Relaxed structures: RbCrSe2

Films of RbCrSe2 with (11-20) faces were cut to different thicknesses. Each has the bulk's composition, and bare surfaces. Indices refer to the conventional cell of the ordered crystal (R-3m). The in-plane lattice was held at the bulk's, and all atoms relaxed.

RbCrSe2 (R-3m), spin-polarized, relaxed in r2SCAN+rVV10:
{"group": "R-3m", "cell": {"a": 3.837, "c": 22.953}, "sites": [["Cr", "3b", 0, 0, 0.5], ["Rb", "3a", 0, 0, 0], ["Se", "6c", 0, 0, 0.2244]]}

The (11-20) surface of RbCrSe2 (R-3m), 3.8 Å film, spin-polarized, relaxed in r2SCAN:
8
Lattice="8.012 0.0197 0 -1.877 6.4198 0 0 0 14.9096" pbc="T T F"
Rb -0.939 3.21 5.997
Se 2.129 1.257 6.451
Se 4.006 5.182 6.451
Cr 4.006 0.01 7.382
Cr 3.068 3.22 7.527
Se 4.944 1.972 8.458
Se 1.191 4.467 8.458
Rb 0 0 8.912

The (11-20) surface of RbCrSe2 (R-3m), 3.8 Å film, spin-polarized, relaxed in PBEsol:
8
Lattice="7.8572 0 0 -1.8564 6.3491 0 0 0 14.9096" pbc="T T F"
Rb -0.928 3.175 6.053
Se 2.117 1.23 6.408
Se 3.884 5.119 6.408
Cr 3.929 0 7.407
Cr 3 3.175 7.503
Se 4.812 1.944 8.502
Se 1.189 4.405 8.502
Rb 0 0 8.857

The (11-20) surface of RbCrSe2 (R-3m), 3.8 Å film, spin-polarized, relaxed in r2SCAN+rVV10:
8
Lattice="7.9709 0.0232 0 -1.8645 6.3768 0 0 0 14.9096" pbc="T T F"
Rb -0.932 3.188 5.999
Se 2.108 1.25 6.449
Se 3.998 5.15 6.449
Cr 3.985 0.012 7.378
Cr 3.053 3.2 7.531
Se 4.931 1.962 8.46
Se 1.176 4.438 8.46
Rb 0 0 8.91

The (11-20) surface of RbCrSe2 (R-3m), 5.7 Å film, spin-polarized, relaxed in r2SCAN:
12
Lattice="8.012 0.0197 0 -1.877 6.4198 0 0 0 16.8191" pbc="T T F"
Rb -0.939 3.21 5.864
Se 2.269 1.646 6.456
Se 3.866 4.793 6.456
Cr 4.006 0.01 6.919
Rb 0 0 8.41
Se 5.109 1.695 8.41
Cr 3.068 3.22 8.41
Se 1.026 4.745 8.41
Cr 4.006 0.01 9.9
Se 2.269 1.646 10.363
Se 3.866 4.793 10.363
Rb -0.939 3.21 10.956

The (11-20) surface of RbCrSe2 (R-3m), 5.7 Å film, spin-polarized, relaxed in PBEsol (doubtful):
12
Lattice="7.8572 0 0 -1.8564 6.3491 0 0 0 16.8191" pbc="T T F"
Rb -0.928 3.175 5.87
Se 2.313 1.534 6.492
Se 3.687 4.815 6.492
Cr 3.929 0 7.22
Rb 0 0 8.41
Se 5.078 1.753 8.41
Cr 3 3.175 8.41
Se 0.922 4.596 8.41
Cr 3.929 0 9.599
Se 2.313 1.534 10.327
Se 3.687 4.815 10.327
Rb -0.928 3.175 10.949

The (11-20) surface of RbCrSe2 (R-3m), 5.7 Å film, spin-polarized, relaxed in r2SCAN+rVV10:
12
Lattice="7.9709 0.0232 0 -1.8645 6.3768 0 0 0 16.8191" pbc="T T F"
Rb -0.932 3.188 5.879
Se 2.249 1.641 6.462
Se 3.858 4.759 6.462
Cr 3.985 0.012 6.923
Rb 0 0 8.41
Se 5.092 1.69 8.41
Cr 3.053 3.2 8.41
Se 1.014 4.71 8.41
Cr 3.985 0.012 9.896
Se 2.249 1.641 10.358
Se 3.858 4.759 10.358
Rb -0.932 3.188 10.941

The (11-20) surface of RbCrSe2 (R-3m), 7.6 Å film, spin-polarized, relaxed in r2SCAN:
16
Lattice="8.012 0.0197 0 -1.877 6.4198 0 0 0 18.7287" pbc="T T F"
Rb -0.939 3.21 5.899
Se 2.29 1.634 6.397
Se 3.845 4.805 6.397
Cr 4.006 0.01 6.941
Rb 0 0 8.192
Cr 3.068 3.22 8.291
Se 5.021 1.575 8.472
Se 1.114 4.865 8.472
Se 2.053 1.655 10.257
Se 4.082 4.784 10.257
Cr 4.006 0.01 10.438
Rb -0.939 3.21 10.536
Cr 3.068 3.22 11.788
Se 4.783 1.595 12.332
Se 1.352 4.844 12.332
Rb 0 0 12.829

The (11-20) surface of RbCrSe2 (R-3m), 7.6 Å film, spin-polarized, relaxed in PBEsol:
16
Lattice="7.8572 0 0 -1.8564 6.3491 0 0 0 18.7287" pbc="T T F"
Rb -0.928 3.175 5.957
Se 2.268 1.629 6.444
Se 3.733 4.721 6.444
Cr 3.929 0 6.98
Rb 0 0 8.187
Cr 3 3.175 8.332
Se 4.921 1.546 8.496
Se 1.08 4.803 8.496
Se 2.008 1.628 10.233
Se 3.993 4.721 10.233
Cr 3.929 0 10.397
Rb -0.928 3.175 10.541
Cr 3 3.175 11.748
Se 4.661 1.546 12.285
Se 1.34 4.803 12.285
Rb 0 0 12.771

The (11-20) surface of RbCrSe2 (R-3m), 7.6 Å film, spin-polarized, relaxed in r2SCAN+rVV10:
16
Lattice="7.9709 0.0232 0 -1.8645 6.3768 0 0 0 18.7287" pbc="T T F"
Rb -0.932 3.188 5.93
Se 2.267 1.629 6.407
Se 3.839 4.771 6.407
Cr 3.985 0.012 6.942
Rb 0 0 8.204
Cr 3.053 3.2 8.3
Se 5.003 1.566 8.477
Se 1.104 4.834 8.477
Se 2.036 1.646 10.252
Se 4.07 4.754 10.252
Cr 3.985 0.012 10.429
Rb -0.932 3.188 10.525
Cr 3.053 3.2 11.787
Se 4.772 1.583 12.322
Se 1.335 4.817 12.322
Rb 0 0 12.799
